Relaxed structures: CaCu5

In CaCu5, every Cu atom was replaced by Ni, Zn or Pd. Each began in the structure of CaCu5, and the atoms and the lattice relaxed within its symmetry.

CaZn5 (P6/mmm), relaxed in PBE:
{"group": "P6/mmm", "cell": {"a": 5.401, "c": 4.222}, "sites": [["Ca", "1a", 0, 0, 0], ["Zn", "2c", "1/3", "2/3", 0], ["Zn", "3g", 0, 0.5, 0.5]]}

CaPd5 (P6/mmm), held on the lattice of CaCu5, relaxed in PBE:
{"group": "P6/mmm", "cell": {"a": 5.123, "c": 4.047}, "sites": [["Ca", "1a", 0, 0, 0], ["Pd", "2c", "1/3", "2/3", 0], ["Pd", "3g", 0, 0.5, 0.5]]}
